Relaxed structures: MnS2

In MnS2, every Mn atom was replaced by Ti, Cr or Sn. Each began in the structure of MnS2, and the atoms and the lattice relaxed within its symmetry.

TiS2 (Fd-3m), held on the lattice of MnS2, relaxed in PBEsol (GPAW):
{"group": "Fd-3m", "origin": 2, "cell": {"a": 9.372}, "sites": [["S", "32e", 0.0041, 0.0041, 0.7459], ["Ti", "16c", 0, 0, 0]]}
